Relaxed structures: Sr2Pd3CuZn4

The amount of Au in Sr2Pd3CuZn4 was varied, by putting it in place of one Zn atom (site 3 of 3) in cells of 20 and 10 atoms. In each cell the atoms and the lattice relaxed.

Sr2Pd3CuZn4 (P-4m2), relaxed in PBEsol (our DFT code):
{"group": "P-4m2", "cell": {"a": 4.244, "c": 10.527}, "sites": [["Cu", "1b", 0.5, 0.5, 0], ["Pd", "1a", 0, 0, 0], ["Pd", "2g", 0, 0.5, 0.634], ["Sr", "2g", 0, 0.5, 0.247], ["Zn", "1c", 0.5, 0.5, 0.5], ["Zn", "1d", 0, 0, 0.5], ["Zn", "2g", 0, 0.5, 0.8743]]}

Sr2Pd3CuZn4 (P-4m2), relaxed in BEEF-vdW (VASP):
{"group": "P-4m2", "cell": {"a": 4.402, "c": 10.722}, "sites": [["Cu", "1b", 0.5, 0.5, 0], ["Pd", "1a", 0, 0, 0], ["Pd", "2g", 0, 0.5, 0.6338], ["Sr", "2g", 0, 0.5, 0.2457], ["Zn", "1c", 0.5, 0.5, 0.5], ["Zn", "1d", 0, 0, 0.5], ["Zn", "2g", 0, 0.5, 0.8751]]}

Sr2Pd3CuZn4 (P-4m2), relaxed in r2SCAN+D3(BJ)-ATM (our DFT code):
{"group": "P-4m2", "cell": {"a": 4.288, "c": 10.432}, "sites": [["Cu", "1b", 0.5, 0.5, 0], ["Pd", "1a", 0, 0, 0], ["Pd", "2g", 0, 0.5, 0.6325], ["Sr", "2g", 0, 0.5, 0.2461], ["Zn", "1c", 0.5, 0.5, 0.5], ["Zn", "1d", 0, 0, 0.5], ["Zn", "2g", 0, 0.5, 0.8761]]}

Sr2Pd3CuZn4 (P-4m2), relaxed in HSE06 (our DFT code):
{"group": "P-4m2", "cell": {"a": 4.34, "c": 10.638}, "sites": [["Cu", "1b", 0.5, 0.5, 0], ["Pd", "1a", 0, 0, 0], ["Pd", "2g", 0, 0.5, 0.6329], ["Sr", "2g", 0, 0.5, 0.2474], ["Zn", "1c", 0.5, 0.5, 0.5], ["Zn", "1d", 0, 0, 0.5], ["Zn", "2g", 0, 0.5, 0.8749]]}

Au substituting for Zn (site 3 of 3) in Sr2Pd3CuZn4 (P-4m2), 12.5% Au, relaxed in r2SCAN (our DFT code):
20
Lattice="-4.3658 4.3906 0 -4.3658 -4.3906 0 4.3658 0 10.3131" pbc="T T T"
Cu -6.359 -2.195 0.03
Cu -2.372 -2.195 0.03
Pd -4.366 -4.095 0.067
Pd -4.366 -0.296 0.067
Zn -6.549 0 1.277
Zn -2.183 0 1.277
Sr -4.366 2.195 2.498
Sr -4.366 -2.195 2.587
Pd -6.549 0 3.831
Pd -2.183 0 3.831
Zn -2.223 -2.195 5.137
Zn -4.366 -0.041 5.146
Zn 0 0.041 5.146
Zn -2.143 2.195 5.137
Pd 0 -2.195 6.318
Pd 0 2.195 6.478
Sr -2.183 0 7.824
Sr 2.183 0 7.824
Zn 0 -2.195 8.795
Au 0 2.195 9.204

Au substituting for Zn (site 3 of 3) in Sr2Pd3CuZn4 (P-4m2), 12.5% Au, relaxed in PBEsol (our DFT code):
20
Lattice="-4.3324 4.3468 0 -4.3324 -4.3468 0 4.3324 0 10.2496" pbc="T T T"
Cu -6.289 -2.173 0.013
Cu -2.375 -2.173 0.013
Pd -4.332 -4.013 0.05
Pd -4.332 -0.334 0.05
Zn -6.499 0 1.267
Zn -2.166 0 1.267
Sr -4.332 2.173 2.509
Sr -4.332 -2.173 2.57
Pd -6.499 0 3.796
Pd -2.166 0 3.796
Zn -2.252 -2.173 5.115
Zn -4.332 -0.087 5.121
Zn 0 0.087 5.121
Zn -2.081 2.173 5.115
Pd 0 -2.173 6.207
Pd 0 2.173 6.543
Sr -2.166 0 7.774
Sr 2.166 0 7.774
Zn 0 -2.173 8.656
Au 0 2.173 9.237

Au substituting for Zn (site 3 of 3) in Sr2Pd3CuZn4 (P-4m2), 12.5% Au, relaxed in BEEF-vdW (VASP):
20
Lattice="-4.464 4.487 0 -4.464 -4.487 0 4.464 0 10.5569" pbc="T T T"
Cu -6.512 -2.244 0.044
Cu -2.416 -2.244 0.044
Pd -4.464 -4.211 0.079
Pd -4.464 -0.276 0.079
Zn -6.696 0 1.315
Zn -2.232 0 1.315
Sr -4.464 2.244 2.541
Sr -4.464 -2.244 2.643
Pd -6.696 0 3.898
Pd -2.232 0 3.898
Zn -2.249 -2.244 5.253
Zn -4.464 -0.018 5.261
Zn 0 0.018 5.261
Zn -2.215 2.244 5.253
Pd 0 -2.244 6.522
Pd 0 2.244 6.601
Sr -2.232 0 8.019
Sr 2.232 0 8.019
Zn 0 -2.244 9.039
Au 0 2.244 9.373

Au substituting for Zn (site 3 of 3) in Sr2Pd3CuZn4 (P-4m2), 12.5% Au, relaxed in r2SCAN+D3(BJ)-ATM (our DFT code):
20
Lattice="-4.3427 4.3647 0 -4.3427 -4.3647 0 4.3427 0 10.2957" pbc="T T T"
Cu -6.33 -2.182 0.031
Cu -2.355 -2.182 0.031
Pd -4.343 -4.072 0.068
Pd -4.343 -0.293 0.068
Zn -6.514 0 1.278
Zn -2.171 0 1.278
Sr -4.343 2.182 2.497
Sr -4.343 -2.182 2.582
Pd -6.514 0 3.817
Pd -2.171 0 3.817
Zn -2.213 -2.182 5.128
Zn -4.343 -0.043 5.137
Zn 0 0.043 5.137
Zn -2.13 2.182 5.128
Pd 0 -2.182 6.313
Pd 0 2.182 6.476
Sr -2.171 0 7.808
Sr 2.171 0 7.808
Zn 0 -2.182 8.779
Au 0 2.182 9.185

Au substituting for Zn (site 3 of 3) in Sr2Pd3CuZn4 (P-4m2), 12.5% Au, relaxed in HSE06 (our DFT code):
20
Lattice="-4.414 4.4376 0 -4.414 -4.4376 0 4.414 0 10.3867" pbc="T T T"
Cu -6.438 -2.219 0.02
Cu -2.39 -2.219 0.02
Pd -4.414 -4.128 0.064
Pd -4.414 -0.309 0.064
Zn -6.621 0 1.287
Zn -2.207 0 1.287
Sr -4.414 2.219 2.524
Sr -4.414 -2.219 2.592
Pd -6.621 0 3.862
Pd -2.207 0 3.862
Zn -2.256 -2.219 5.177
Zn -4.414 -0.049 5.186
Zn 0 0.049 5.186
Zn -2.158 2.219 5.177
Pd 0 -2.219 6.343
Pd 0 2.219 6.54
Sr -2.207 0 7.887
Sr 2.207 0 7.887
Zn 0 -2.219 8.841
Au 0 2.219 9.286

Au substituting for Zn (site 3 of 3) in Sr2Pd3CuZn4 (P-4m2), 25% Au, relaxed in r2SCAN (our DFT code):
10
Lattice="4.2158 0 0 0 4.2383 0 0 0 11.0933" pbc="T T T"
Cu 2.108 2.119 0.102
Pd 0 0 0.174
Zn 2.108 0 1.489
Sr 0 2.119 2.763
Pd 2.108 0 4.056
Zn 0 0 5.501
Zn 2.108 2.119 5.488
Pd 0 2.119 6.87
Sr 2.108 0 8.379
Au 0 2.119 9.553

Au substituting for Zn (site 3 of 3) in Sr2Pd3CuZn4 (P-4m2), 25% Au, relaxed in PBEsol (our DFT code):
10
Lattice="4.1458 0 0 0 4.1656 0 0 0 11.1682" pbc="T T T"
Cu 2.073 2.083 0.095
Pd 0 0 0.159
Zn 2.073 0 1.514
Sr 0 2.083 2.792
Pd 2.073 0 4.056
Zn 0 0 5.539
Zn 2.073 2.083 5.525
Pd 0 2.083 6.953
Sr 2.073 0 8.429
Au 0 2.083 9.61

Au substituting for Zn (site 3 of 3) in Sr2Pd3CuZn4 (P-4m2), 25% Au, relaxed in BEEF-vdW (VASP):
10
Lattice="4.2855 0 0 0 4.3022 0 0 0 11.4698" pbc="T T T"
Cu 2.143 2.151 0.116
Pd 0 0 0.186
Zn 2.143 0 1.556
Sr 0 2.151 2.849
Pd 2.143 0 4.158
Zn 0 0 5.684
Zn 2.143 2.151 5.673
Pd 0 2.151 7.128
Sr 2.143 0 8.665
Au 0 2.151 9.864

Au substituting for Zn (site 3 of 3) in Sr2Pd3CuZn4 (P-4m2), 25% Au, relaxed in r2SCAN+D3(BJ)-ATM (our DFT code):
10
Lattice="4.1803 0 0 0 4.2001 0 0 0 11.1343" pbc="T T T"
Cu 2.09 2.1 0.105
Pd 0 0 0.174
Zn 2.09 0 1.502
Sr 0 2.1 2.778
Pd 2.09 0 4.059
Zn 0 0 5.52
Zn 2.09 2.1 5.507
Pd 0 2.1 6.908
Sr 2.09 0 8.401
Au 0 2.1 9.584

Au substituting for Zn (site 3 of 3) in Sr2Pd3CuZn4 (P-4m2), 25% Au, relaxed in HSE06 (our DFT code):
10
Lattice="4.2494 0 0 0 4.2736 0 0 0 11.21" pbc="T T T"
Cu 2.125 2.137 0.081
Pd 0 0 0.175
Zn 2.125 0 1.505
Sr 0 2.137 2.793
Pd 2.125 0 4.09
Zn 2.125 2.137 5.548
Zn 0 0 5.563
Pd 0 2.137 6.952
Sr 2.125 0 8.482
Au 0 2.137 9.651
